Relaxed structures: In4Ga3As4Sb3

One point defect at a time was put into In4Ga3As4Sb3: Ga vacancy (site 2 of 3); Sb vacancy (next to 4 In). The perfect cell has 28 atoms. Its lattice was held, and the atoms relaxed.

In4Ga3As4Sb3 (P1), relaxed in PBEsol (VASP):
28
Lattice="0 -8.6158 0 9.4061 -2.1539 0.0163 -3.9435 -4.3079 9.7608" pbc="T T T"
Sb 9.197 -6.462 0.065
Sb 9.197 -2.154 0.065
In 5.078 -8.616 1.028
In 5.078 -4.308 1.028
As 3.609 -6.463 1.503
As 3.609 -2.155 1.503
Ga 8.256 -10.77 2.522
Ga 8.256 -6.462 2.522
As 6.982 -8.617 2.866
As 6.982 -4.309 2.866
Ga 2.588 -10.769 3.748
Ga 2.588 -6.462 3.748
Sb 1.071 -8.617 3.974
Sb 1.071 -4.309 3.974
In 5.771 -8.615 5.219
In 5.771 -4.308 5.219
As 4.267 -10.77 5.57
As 4.267 -6.462 5.57
In 0.169 -8.615 6.612
In 0.169 -4.307 6.612
Sb -1.511 -10.769 7.026
Sb -1.511 -6.461 7.026
Ga 3.412 -10.769 7.905
Ga 3.412 -6.461 7.905
As 2.152 -12.924 8.326
As 2.152 -8.616 8.326
In -2.41 -10.769 9.652
In -2.41 -6.461 9.652

A neutral Ga vacancy (site 2 of 3) in In4Ga3As4Sb3 (P1), 28-atom cell, relaxed in PBEsol (VASP):
27
Lattice="0 -8.6158 0 9.4061 -2.1539 0.0163 -3.9435 -4.3079 9.7608" pbc="T T T"
Sb 9.231 -6.43 0.071
In 5.114 -8.573 1.002
In 5.014 -4.338 0.951
As 3.507 -6.5 1.44
As 3.579 -2.107 1.483
Ga 8.238 -10.764 2.401
Ga 8.252 -6.443 2.544
As 6.934 -4.301 2.835
As 6.99 -8.603 2.888
Ga 2.647 -10.76 3.789
Ga 2.697 -6.475 3.776
Sb 1.058 -8.607 3.945
Sb 1.107 -4.322 4
In 5.715 -8.509 5.217
In 5.76 -4.405 5.231
As 4.335 -10.77 5.625
As 4.158 -6.451 5.761
In 0.295 -8.596 6.683
In 0.397 -4.396 6.715
Sb -1.418 -10.836 7.017
Sb -1.498 -6.448 7.026
Ga 3.35 -10.764 7.968
As 2.432 -13.026 8.43
As 2.342 -8.533 8.371
Sb 4.712 -6.452 9.484
In -2.551 -10.924 9.591
In -2.493 -6.29 9.643

A neutral Sb vacancy (next to 4 In) in In4Ga3As4Sb3 (P1), 28-atom cell, relaxed in PBEsol (VASP):
27
Lattice="0 -8.6158 0 9.4061 -2.1539 0.0163 -3.9435 -4.3079 9.7608" pbc="T T T"
In 5.044 -8.652 1.078
In 5.051 -4.271 1.092
As 3.575 -6.458 1.495
As 3.475 -2.155 1.469
Ga 8.386 -10.86 2.482
Ga 8.374 -6.383 2.466
As 7.128 -8.623 2.779
As 7.006 -4.311 2.875
Ga 2.574 -6.461 3.744
Ga 2.461 -10.765 3.821
Sb 0.995 -8.549 4.199
Sb 0.996 -4.365 4.183
In 5.571 -8.612 4.917
In 5.88 -4.319 5.288
As 4.271 -10.814 5.579
As 4.279 -6.428 5.615
In -0.127 -8.173 6.863
In -0.074 -4.717 6.869
Sb -1.358 -10.765 7.043
Ga 3.34 -10.747 7.925
Ga 3.458 -6.492 8.008
As 2.138 -12.972 8.363
As 2.071 -8.573 8.354
In -1.993 -6.486 8.967
In -2.466 -10.748 9.6
Sb 5.368 -10.606 9.704
Sb 5.461 -6.626 9.749
